Relaxed structures: SrBr2

In SrBr2, a fraction x of the Br atoms was replaced by Cl. Every composition used one cell of 12 atoms with 8 of these sites, and the atoms and the lattice relaxed.

SrBr2 (Pnma), relaxed in HSE06 (our DFT code):
{"group": "Pnma", "cell": {"a": 11.433, "b": 4.787, "c": 7.829}, "sites": [["Br", "4c", 0.1099, 0.75, 0.8847], ["Br", "4c", 0.1295, 0.75, 0.3788], ["Sr", "4c", 0.1667, 0.25, 0.1374]]}

SrBr2 (Pnma), relaxed in PBEsol (our DFT code):
{"group": "Pnma", "cell": {"a": 11.226, "b": 4.683, "c": 7.705}, "sites": [["Br", "4c", 0.1096, 0.75, 0.8825], ["Br", "4c", 0.1248, 0.75, 0.3803], ["Sr", "4c", 0.1682, 0.25, 0.1365]]}

SrBr2 (Pnma), relaxed in r2SCAN (our DFT code):
{"group": "Pnma", "cell": {"a": 11.385, "b": 4.743, "c": 7.812}, "sites": [["Br", "4c", 0.1096, 0.75, 0.8828], ["Br", "4c", 0.1259, 0.75, 0.3805], ["Sr", "4c", 0.1676, 0.25, 0.1371]]}

SrBr2 (Pnma), relaxed in r2SCAN+D3(BJ) (our DFT code):
{"group": "Pnma", "cell": {"a": 11.297, "b": 4.69, "c": 7.76}, "sites": [["Br", "4c", 0.1097, 0.75, 0.8822], ["Br", "4c", 0.1228, 0.75, 0.383], ["Sr", "4c", 0.1681, 0.25, 0.1379]]}

SrBr2 (Pnma), relaxed in TM (VASP):
{"group": "Pnma", "cell": {"a": 11.285, "b": 4.655, "c": 7.768}, "sites": [["Br", "4c", 0.1089, 0.75, 0.8801], ["Br", "4c", 0.121, 0.75, 0.3819], ["Sr", "4c", 0.1696, 0.25, 0.1358]]}

SrBr2 (Pnma), relaxed in LDA (SIESTA):
{"group": "Pnma", "cell": {"a": 11.002, "b": 4.544, "c": 7.605}, "sites": [["Br", "4c", 0.1085, 0.75, 0.8814], ["Br", "4c", 0.1154, 0.75, 0.3848], ["Sr", "4c", 0.1718, 0.25, 0.1373]]}

Sr4Br7Cl (Pm), relaxed in PBEsol (our DFT code):
{"group": "Pm", "cell": {"a": 7.651, "b": 4.652, "c": 11.262, "beta": 90.06}, "sites": [["Br", "1a", 0.3797, 0, 0.8762], ["Br", "1a", 0.6193, 0, 0.3934], ["Br", "1a", 0.878, 0, 0.8927], ["Br", "1b", 0.1185, 0.5, 0.109], ["Br", "1b", 0.3773, 0.5, 0.6096], ["Br", "1b", 0.6196, 0.5, 0.129], ["Br", "1b", 0.8809, 0.5, 0.6237], ["Cl", "1a", 0.1335, 0, 0.358], ["Sr", "1a", 0.6345, 0, 0.6692], ["Sr", "1a", 0.8673, 0, 0.1728], ["Sr", "1b", 0.1333, 0.5, 0.833], ["Sr", "1b", 0.3579, 0.5, 0.3333]]}

Sr4Br7Cl (Pm), relaxed in r2SCAN (our DFT code):
{"group": "Pm", "cell": {"a": 7.754, "b": 4.709, "c": 11.415, "beta": 90.05}, "sites": [["Br", "1a", 0.3803, 0, 0.8751], ["Br", "1a", 0.619, 0, 0.3932], ["Br", "1a", 0.8787, 0, 0.8924], ["Br", "1b", 0.1179, 0.5, 0.1094], ["Br", "1b", 0.3779, 0.5, 0.6095], ["Br", "1b", 0.619, 0.5, 0.1298], ["Br", "1b", 0.8818, 0.5, 0.6243], ["Cl", "1a", 0.1325, 0, 0.3581], ["Sr", "1a", 0.6356, 0, 0.6683], ["Sr", "1a", 0.8664, 0, 0.1723], ["Sr", "1b", 0.1342, 0.5, 0.8337], ["Sr", "1b", 0.3567, 0.5, 0.3339]]}

Sr4Br7Cl (Pm), relaxed in TM (VASP):
{"group": "Pm", "cell": {"a": 7.711, "b": 4.623, "c": 11.309, "beta": 90.07}, "sites": [["Br", "1a", 0.1152, 0, 0.619], ["Br", "1a", 0.3832, 0, 0.1248], ["Br", "1a", 0.6233, 0, 0.6091], ["Br", "1a", 0.8798, 0, 0.1087], ["Br", "1b", 0.1234, 0.5, 0.8931], ["Br", "1b", 0.3797, 0.5, 0.3936], ["Br", "1b", 0.6176, 0.5, 0.88], ["Cl", "1b", 0.8711, 0.5, 0.3635], ["Sr", "1a", 0.643, 0, 0.3325], ["Sr", "1a", 0.8662, 0, 0.8316], ["Sr", "1b", 0.1334, 0.5, 0.174], ["Sr", "1b", 0.3642, 0.5, 0.6701]]}

Sr4Br7Cl (Pm), relaxed in LDA (SIESTA):
{"group": "Pm", "cell": {"a": 7.546, "b": 4.513, "c": 11.035, "beta": 90.16}, "sites": [["Br", "1a", 0.1112, 0, 0.6133], ["Br", "1a", 0.3865, 0, 0.1199], ["Br", "1a", 0.6215, 0, 0.6092], ["Br", "1a", 0.8807, 0, 0.1082], ["Br", "1b", 0.1225, 0.5, 0.8935], ["Br", "1b", 0.3818, 0.5, 0.3941], ["Br", "1b", 0.6143, 0.5, 0.8853], ["Cl", "1b", 0.875, 0.5, 0.3681], ["Sr", "1a", 0.645, 0, 0.331], ["Sr", "1a", 0.8645, 0, 0.8296], ["Sr", "1b", 0.1352, 0.5, 0.1758], ["Sr", "1b", 0.3618, 0.5, 0.6719]]}

Sr4Br3Cl5 (Pm), relaxed in PBEsol (our DFT code):
{"group": "Pm", "cell": {"a": 7.425, "b": 4.583, "c": 10.962, "beta": 90.36}, "sites": [["Br", "1a", 0.8825, 0, 0.8963], ["Br", "1b", 0.3797, 0.5, 0.6063], ["Br", "1b", 0.6101, 0.5, 0.1172], ["Cl", "1a", 0.1278, 0, 0.3676], ["Cl", "1a", 0.3818, 0, 0.8605], ["Cl", "1a", 0.6125, 0, 0.387], ["Cl", "1b", 0.1071, 0.5, 0.1166], ["Cl", "1b", 0.8816, 0.5, 0.6399], ["Sr", "1a", 0.6469, 0, 0.6615], ["Sr", "1a", 0.8646, 0, 0.176], ["Sr", "1b", 0.1473, 0.5, 0.8417], ["Sr", "1b", 0.3581, 0.5, 0.3294]]}

Sr4Br3Cl5 (Pm), relaxed in r2SCAN+D3(BJ) (our DFT code):
{"group": "Pm", "cell": {"a": 7.466, "b": 4.591, "c": 11.006, "beta": 90.24}, "sites": [["Br", "1a", 0.8841, 0, 0.8952], ["Br", "1b", 0.3823, 0.5, 0.6071], ["Br", "1b", 0.6046, 0.5, 0.1156], ["Cl", "1a", 0.1206, 0, 0.3709], ["Cl", "1a", 0.3868, 0, 0.8638], ["Cl", "1a", 0.6106, 0, 0.3867], ["Cl", "1b", 0.1057, 0.5, 0.117], ["Cl", "1b", 0.8879, 0.5, 0.6352], ["Sr", "1a", 0.6517, 0, 0.6605], ["Sr", "1a", 0.8608, 0, 0.1755], ["Sr", "1b", 0.1513, 0.5, 0.842], ["Sr", "1b", 0.3535, 0.5, 0.3305]]}

Sr4Br3Cl5 (Pm), relaxed in TM (VASP):
{"group": "Pm", "cell": {"a": 7.474, "b": 4.566, "c": 10.997, "beta": 90.27}, "sites": [["Br", "1a", 0.8815, 0, 0.8959], ["Br", "1b", 0.3796, 0.5, 0.6065], ["Br", "1b", 0.6067, 0.5, 0.1139], ["Cl", "1a", 0.1228, 0, 0.3723], ["Cl", "1a", 0.3856, 0, 0.8655], ["Cl", "1a", 0.6124, 0, 0.3874], ["Cl", "1b", 0.1078, 0.5, 0.1161], ["Cl", "1b", 0.8864, 0.5, 0.634], ["Sr", "1a", 0.6489, 0, 0.6619], ["Sr", "1a", 0.8631, 0, 0.1767], ["Sr", "1b", 0.1487, 0.5, 0.8408], ["Sr", "1b", 0.3566, 0.5, 0.3291]]}

Sr4Br3Cl5 (Pm), relaxed in LDA (SIESTA):
{"group": "Pm", "cell": {"a": 7.3, "b": 4.471, "c": 10.735, "beta": 90.21}, "sites": [["Br", "1a", 0.8843, 0, 0.8963], ["Br", "1b", 0.3834, 0.5, 0.6066], ["Br", "1b", 0.6008, 0.5, 0.1086], ["Cl", "1a", 0.1162, 0, 0.3779], ["Cl", "1a", 0.3929, 0, 0.869], ["Cl", "1a", 0.6068, 0, 0.3866], ["Cl", "1b", 0.1034, 0.5, 0.1167], ["Cl", "1b", 0.8943, 0.5, 0.6296], ["Sr", "1a", 0.6543, 0, 0.6617], ["Sr", "1a", 0.8585, 0, 0.1783], ["Sr", "1b", 0.1534, 0.5, 0.8407], ["Sr", "1b", 0.3517, 0.5, 0.328]]}

Sr4BrCl7 (Pm), relaxed in PBEsol (our DFT code):
{"group": "Pm", "cell": {"a": 7.34, "b": 4.549, "c": 10.779, "beta": 90.72}, "sites": [["Br", "1b", 0.1232, 0.5, 0.8922], ["Cl", "1a", 0.1172, 0, 0.6299], ["Cl", "1a", 0.3746, 0, 0.1381], ["Cl", "1a", 0.6092, 0, 0.6075], ["Cl", "1a", 0.8857, 0, 0.1129], ["Cl", "1b", 0.3945, 0.5, 0.388], ["Cl", "1b", 0.6201, 0.5, 0.8616], ["Cl", "1b", 0.8806, 0.5, 0.3726], ["Sr", "1a", 0.6445, 0, 0.3339], ["Sr", "1a", 0.8534, 0, 0.8313], ["Sr", "1b", 0.1379, 0.5, 0.1745], ["Sr", "1b", 0.3592, 0.5, 0.6575]]}

Sr4BrCl7 (Pm), relaxed in r2SCAN (our DFT code):
{"group": "Pm", "cell": {"a": 7.428, "b": 4.596, "c": 10.903, "beta": 90.65}, "sites": [["Br", "1b", 0.1223, 0.5, 0.892], ["Cl", "1a", 0.116, 0, 0.6288], ["Cl", "1a", 0.3765, 0, 0.1379], ["Cl", "1a", 0.6088, 0, 0.6077], ["Cl", "1a", 0.8861, 0, 0.1132], ["Cl", "1b", 0.3944, 0.5, 0.3882], ["Cl", "1b", 0.619, 0.5, 0.8621], ["Cl", "1b", 0.8818, 0.5, 0.3727], ["Sr", "1a", 0.6455, 0, 0.3345], ["Sr", "1a", 0.8522, 0, 0.8317], ["Sr", "1b", 0.1394, 0.5, 0.174], ["Sr", "1b", 0.358, 0.5, 0.6572]]}

Sr4BrCl7 (Pm), relaxed in TM (VASP):
{"group": "Pm", "cell": {"a": 7.384, "b": 4.531, "c": 10.809, "beta": 90.61}, "sites": [["Br", "1b", 0.123, 0.5, 0.8922], ["Cl", "1a", 0.1133, 0, 0.6245], ["Cl", "1a", 0.3794, 0, 0.1329], ["Cl", "1a", 0.6104, 0, 0.6075], ["Cl", "1a", 0.8853, 0, 0.1126], ["Cl", "1b", 0.3937, 0.5, 0.3882], ["Cl", "1b", 0.6154, 0.5, 0.8674], ["Cl", "1b", 0.8846, 0.5, 0.3774], ["Sr", "1a", 0.6458, 0, 0.333], ["Sr", "1a", 0.8516, 0, 0.8306], ["Sr", "1b", 0.1394, 0.5, 0.1751], ["Sr", "1b", 0.358, 0.5, 0.6585]]}

Sr4BrCl7 (Pm), relaxed in LDA (SIESTA):
{"group": "Pm", "cell": {"a": 7.215, "b": 4.443, "c": 10.536, "beta": 90.76}, "sites": [["Br", "1b", 0.119, 0.5, 0.8917], ["Cl", "1a", 0.1059, 0, 0.6198], ["Cl", "1a", 0.3853, 0, 0.128], ["Cl", "1a", 0.6053, 0, 0.6078], ["Cl", "1a", 0.89, 0, 0.113], ["Cl", "1b", 0.4, 0.5, 0.3873], ["Cl", "1b", 0.6084, 0.5, 0.8722], ["Cl", "1b", 0.8918, 0.5, 0.383], ["Sr", "1a", 0.6515, 0, 0.3323], ["Sr", "1a", 0.8462, 0, 0.83], ["Sr", "1b", 0.1439, 0.5, 0.1763], ["Sr", "1b", 0.3527, 0.5, 0.6586]]}

SrCl2 (Pnma), relaxed in HSE06 (our DFT code):
{"group": "Pnma", "cell": {"a": 10.736, "b": 4.625, "c": 7.4}, "sites": [["Cl", "4c", 0.112, 0.75, 0.8953], ["Cl", "4c", 0.133, 0.75, 0.3836], ["Sr", "4c", 0.1642, 0.25, 0.1472]]}

SrCl2 (Pnma), relaxed in PBEsol (our DFT code):
{"group": "Pnma", "cell": {"a": 10.56, "b": 4.546, "c": 7.287}, "sites": [["Cl", "4c", 0.1122, 0.75, 0.8948], ["Cl", "4c", 0.1294, 0.75, 0.3858], ["Sr", "4c", 0.165, 0.25, 0.1473]]}

SrCl2 (Pnma), relaxed in r2SCAN (our DFT code):
{"group": "Pnma", "cell": {"a": 10.682, "b": 4.592, "c": 7.375}, "sites": [["Cl", "4c", 0.1122, 0.75, 0.8945], ["Cl", "4c", 0.1291, 0.75, 0.3863], ["Sr", "4c", 0.1647, 0.25, 0.1478]]}

SrCl2 (Pnma), relaxed in r2SCAN+D3(BJ) (our DFT code):
{"group": "Pnma", "cell": {"a": 10.607, "b": 4.557, "c": 7.317}, "sites": [["Cl", "4c", 0.1127, 0.75, 0.8962], ["Cl", "4c", 0.1264, 0.75, 0.3913], ["Sr", "4c", 0.1643, 0.25, 0.1511]]}

SrCl2 (Pnma), relaxed in TM (VASP):
{"group": "Pnma", "cell": {"a": 10.596, "b": 4.533, "c": 7.329}, "sites": [["Cl", "4c", 0.1119, 0.75, 0.8931], ["Cl", "4c", 0.1245, 0.75, 0.3884], ["Sr", "4c", 0.1659, 0.25, 0.1475]]}

SrCl2 (Pnma), relaxed in LDA (SIESTA):
{"group": "Pnma", "cell": {"a": 10.317, "b": 4.463, "c": 7.147}, "sites": [["Cl", "4c", 0.1131, 0.75, 0.9022], ["Cl", "4c", 0.1198, 0.75, 0.3994], ["Sr", "4c", 0.1654, 0.25, 0.1568]]}
